Relaxed structures: CuZn

Films of CuZn with (110) faces were cut to different thicknesses. Each has the bulk's composition, and bare surfaces. The in-plane lattice was held at the bulk's, and all atoms relaxed.

The (110) surface of CuZn (Pm-3m), 6.3 Å film, relaxed in PBE (GPAW):
6
Lattice="2.9667 0 0 0 4.1956 0 0 0 17.1826" pbc="T T F"
Zn 1.483 0 6.407
Cu 0 2.098 6.545
Cu 0 0 8.591
Zn 1.483 2.098 8.591
Cu 0 2.098 10.638
Zn 1.483 0 10.775

The (110) surface of CuZn (Pm-3m), 8.4 Å film, relaxed in PBE (GPAW):
8
Lattice="2.9667 0 0 0 4.1956 0 0 0 19.2739" pbc="T T F"
Zn 1.483 0 6.281
Cu 0 2.098 6.603
Cu 0 0 8.424
Zn 1.483 2.098 8.707
Zn 1.483 0 10.567
Cu 0 2.098 10.85
Cu 0 0 12.671
Zn 1.483 2.098 12.993

The (110) surface of CuZn (Pm-3m), 10.5 Å film, relaxed in PBE (GPAW):
10
Lattice="2.9667 0 0 0 4.1956 0 0 0 21.3653" pbc="T T F"
Zn 1.483 0 6.381
Cu 0 2.098 6.551
Cu 0 0 8.57
Zn 1.483 2.098 8.603
Zn 1.483 0 10.683
Cu 0 2.098 10.683
Cu 0 0 12.796
Zn 1.483 2.098 12.763
Cu 0 2.098 14.814
Zn 1.483 0 14.984

The (110) surface of CuZn (Pm-3m), 12.5 Å film, relaxed in PBE (GPAW):
12
Lattice="2.9667 0 0 0 4.1956 0 0 0 23.4566" pbc="T T F"
Zn 1.483 0 6.32
Cu 0 2.098 6.583
Cu 0 0 8.472
Zn 1.483 2.098 8.664
Zn 1.483 0 10.582
Cu 0 2.098 10.779
Cu 0 0 12.677
Zn 1.483 2.098 12.874
Zn 1.483 0 14.792
Cu 0 2.098 14.984
Cu 0 0 16.874
Zn 1.483 2.098 17.136
